Relaxed structures: MgPtPdAu

In MgPtPdAu, one Mg atom in 8 was replaced by Cd or Pb. All runs used one cell of 32 atoms, in which the atoms and the lattice relaxed.

MgPtPdAu (Pmmm), relaxed in r2SCAN:
{"group": "Pmmm", "cell": {"a": 3.904, "b": 4.008, "c": 4.035}, "sites": [["Au", "1g", 0, 0.5, 0.5], ["Mg", "1a", 0, 0, 0], ["Pd", "1f", 0.5, 0.5, 0], ["Pt", "1d", 0.5, 0, 0.5]]}

MgPtPdAu (Pmmm), relaxed in PBEsol:
{"group": "Pmmm", "cell": {"a": 3.89, "b": 3.964, "c": 4.019}, "sites": [["Au", "1g", 0, 0.5, 0.5], ["Mg", "1a", 0, 0, 0], ["Pd", "1f", 0.5, 0.5, 0], ["Pt", "1d", 0.5, 0, 0.5]]}

MgPtPdAu (Pmmm), relaxed in r2SCAN+rVV10:
{"group": "Pmmm", "cell": {"a": 3.889, "b": 3.987, "c": 4.018}, "sites": [["Au", "1g", 0, 0.5, 0.5], ["Mg", "1a", 0, 0, 0], ["Pd", "1f", 0.5, 0.5, 0], ["Pt", "1d", 0.5, 0, 0.5]]}

MgPtPdAu (Pmmm), relaxed in HSE06:
{"group": "Pmmm", "cell": {"a": 3.886, "b": 4.026, "c": 4.048}, "sites": [["Au", "1g", 0, 0.5, 0.5], ["Mg", "1a", 0, 0, 0], ["Pd", "1f", 0.5, 0.5, 0], ["Pt", "1d", 0.5, 0, 0.5]]}

MgPtPdAu (Pmmm), relaxed in HISS:
{"group": "Pmmm", "cell": {"a": 3.861, "b": 4.03, "c": 4.059}, "sites": [["Au", "1g", 0, 0.5, 0.5], ["Mg", "1a", 0, 0, 0], ["Pd", "1f", 0.5, 0.5, 0], ["Pt", "1d", 0.5, 0, 0.5]]}

Cd substituting for Mg in MgPtPdAu (Pmmm), 1 in 8, relaxed in r2SCAN:
{"group": "Fmmm", "cell": {"a": 8.101, "b": 15.6, "c": 16.093}, "sites": [["Au", "16j", 0.25, 0.25, 0.1252], ["Au", "16n", 0.2467, 0, 0.3738], ["Cd", "4a", 0, 0, 0], ["Mg", "4b", 0, 0, 0.5], ["Mg", "8c", 0, 0.25, 0.25], ["Mg", "8h", 0, 0.2494, 0], ["Mg", "8i", 0, 0, 0.2501], ["Pd", "16m", 0, 0.1253, 0.1261], ["Pd", "16m", 0, 0.1257, 0.3748], ["Pt", "16k", 0.25, 0.1255, 0.25], ["Pt", "16o", 0.2468, 0.1258, 0.5]]}

Cd substituting for Mg in MgPtPdAu (Pmmm), 1 in 8, relaxed in PBEsol:
{"group": "Fmmm", "cell": {"a": 8.065, "b": 15.546, "c": 15.909}, "sites": [["Au", "16j", 0.25, 0.25, 0.1251], ["Au", "16n", 0.2471, 0, 0.3738], ["Cd", "4a", 0, 0, 0], ["Mg", "4b", 0, 0, 0.5], ["Mg", "8c", 0, 0.25, 0.25], ["Mg", "8h", 0, 0.2495, 0], ["Mg", "8i", 0, 0, 0.2501], ["Pd", "16m", 0, 0.1253, 0.1259], ["Pd", "16m", 0, 0.1257, 0.3749], ["Pt", "16k", 0.25, 0.1255, 0.25], ["Pt", "16o", 0.2475, 0.1255, 0.5]]}

Cd substituting for Mg in MgPtPdAu (Pmmm), 1 in 8, relaxed in r2SCAN+rVV10:
{"group": "Fmmm", "cell": {"a": 8.068, "b": 15.539, "c": 16.005}, "sites": [["Au", "16j", 0.25, 0.25, 0.1251], ["Au", "16n", 0.2468, 0, 0.3738], ["Cd", "4a", 0, 0, 0], ["Mg", "4b", 0, 0, 0.5], ["Mg", "8c", 0, 0.25, 0.25], ["Mg", "8h", 0, 0.2494, 0], ["Mg", "8i", 0, 0, 0.2501], ["Pd", "16m", 0, 0.1254, 0.126], ["Pd", "16m", 0, 0.1257, 0.3748], ["Pt", "16k", 0.25, 0.1255, 0.25], ["Pt", "16o", 0.247, 0.1258, 0.5]]}

Cd substituting for Mg in MgPtPdAu (Pmmm), 1 in 8, relaxed in HSE06:
{"group": "Fmmm", "cell": {"a": 8.125, "b": 15.534, "c": 16.161}, "sites": [["Au", "16j", 0.25, 0.25, 0.1252], ["Au", "16n", 0.2471, 0, 0.3739], ["Cd", "4a", 0, 0, 0], ["Mg", "4b", 0, 0, 0.5], ["Mg", "8c", 0, 0.25, 0.25], ["Mg", "8h", 0, 0.2493, 0], ["Mg", "8i", 0, 0, 0.2502], ["Pd", "16m", 0, 0.1255, 0.1263], ["Pd", "16m", 0, 0.1257, 0.3747], ["Pt", "16k", 0.25, 0.1255, 0.25], ["Pt", "16o", 0.2469, 0.1258, 0.5]]}

Cd substituting for Mg in MgPtPdAu (Pmmm), 1 in 8, relaxed in HISS:
{"group": "Fmmm", "cell": {"a": 8.155, "b": 15.413, "c": 16.185}, "sites": [["Au", "16j", 0.25, 0.25, 0.1252], ["Au", "16n", 0.2475, 0, 0.3741], ["Cd", "4a", 0, 0, 0], ["Mg", "4b", 0, 0, 0.5], ["Mg", "8c", 0, 0.25, 0.25], ["Mg", "8h", 0, 0.2494, 0], ["Mg", "8i", 0, 0, 0.2503], ["Pd", "16m", 0, 0.1255, 0.1263], ["Pd", "16m", 0, 0.1256, 0.3747], ["Pt", "16k", 0.25, 0.1254, 0.25], ["Pt", "16o", 0.2471, 0.1258, 0.5]]}

Pb substituting for Mg in MgPtPdAu (Pmmm), 1 in 8, relaxed in r2SCAN:
{"group": "Fmmm", "cell": {"a": 8.104, "b": 15.646, "c": 16.182}, "sites": [["Au", "16j", 0.25, 0.25, 0.1246], ["Au", "16n", 0.2403, 0, 0.3707], ["Mg", "4b", 0, 0, 0.5], ["Mg", "8c", 0, 0.25, 0.25], ["Mg", "8h", 0, 0.2496, 0], ["Mg", "8i", 0, 0, 0.2492], ["Pb", "4a", 0, 0, 0], ["Pd", "16m", 0, 0.125, 0.1269], ["Pd", "16m", 0, 0.1269, 0.375], ["Pt", "16k", 0.25, 0.1267, 0.25], ["Pt", "16o", 0.2452, 0.1258, 0.5]]}

Pb substituting for Mg in MgPtPdAu (Pmmm), 1 in 8, relaxed in PBEsol:
{"group": "Fmmm", "cell": {"a": 8.075, "b": 15.578, "c": 15.997}, "sites": [["Au", "16j", 0.25, 0.25, 0.1246], ["Au", "16n", 0.2409, 0, 0.371], ["Mg", "4b", 0, 0, 0.5], ["Mg", "8c", 0, 0.25, 0.25], ["Mg", "8h", 0, 0.2494, 0], ["Mg", "8i", 0, 0, 0.2491], ["Pb", "4a", 0, 0, 0], ["Pd", "16m", 0, 0.1251, 0.1267], ["Pd", "16m", 0, 0.1267, 0.3748], ["Pt", "16k", 0.25, 0.1266, 0.25], ["Pt", "16o", 0.2455, 0.1256, 0.5]]}

Pb substituting for Mg in MgPtPdAu (Pmmm), 1 in 8, relaxed in r2SCAN+rVV10:
{"group": "Fmmm", "cell": {"a": 8.07, "b": 15.584, "c": 16.093}, "sites": [["Au", "16j", 0.25, 0.25, 0.1246], ["Au", "16n", 0.2405, 0, 0.3708], ["Mg", "4b", 0, 0, 0.5], ["Mg", "8c", 0, 0.25, 0.25], ["Mg", "8h", 0, 0.2495, 0], ["Mg", "8i", 0, 0, 0.2492], ["Pb", "4a", 0, 0, 0], ["Pd", "16m", 0, 0.125, 0.1269], ["Pd", "16m", 0, 0.1268, 0.3749], ["Pt", "16k", 0.25, 0.1267, 0.25], ["Pt", "16o", 0.2453, 0.1257, 0.5]]}

Pb substituting for Mg in MgPtPdAu (Pmmm), 1 in 8, relaxed in HSE06:
{"group": "Fmmm", "cell": {"a": 8.197, "b": 15.35, "c": 16.35}, "sites": [["Au", "16j", 0.25, 0.25, 0.1242], ["Au", "16n", 0.2416, 0, 0.3707], ["Mg", "4b", 0, 0, 0.5], ["Mg", "8c", 0, 0.25, 0.25], ["Mg", "8h", 0, 0.2498, 0.5], ["Mg", "8i", 0, 0, 0.25], ["Pb", "4a", 0, 0, 0], ["Pd", "16m", 0, 0.1246, 0.1269], ["Pd", "16m", 0, 0.1268, 0.3754], ["Pt", "16k", 0.25, 0.1271, 0.25], ["Pt", "16o", 0.2472, 0.1247, 0.5]]}

Pb substituting for Mg in MgPtPdAu (Pmmm), 1 in 8, relaxed in HISS:
{"group": "Fmmm", "cell": {"a": 8.236, "b": 15.187, "c": 16.403}, "sites": [["Au", "16j", 0.25, 0.25, 0.1238], ["Au", "16n", 0.2423, 0, 0.3705], ["Mg", "4b", 0, 0, 0.5], ["Mg", "8c", 0, 0.25, 0.25], ["Mg", "8h", 0, 0.2494, 0.5], ["Mg", "8i", 0, 0, 0.2504], ["Pb", "4a", 0, 0, 0], ["Pd", "16m", 0, 0.1244, 0.1268], ["Pd", "16m", 0, 0.1267, 0.3756], ["Pt", "16k", 0.25, 0.1276, 0.25], ["Pt", "16o", 0.2483, 0.124, 0.5]]}
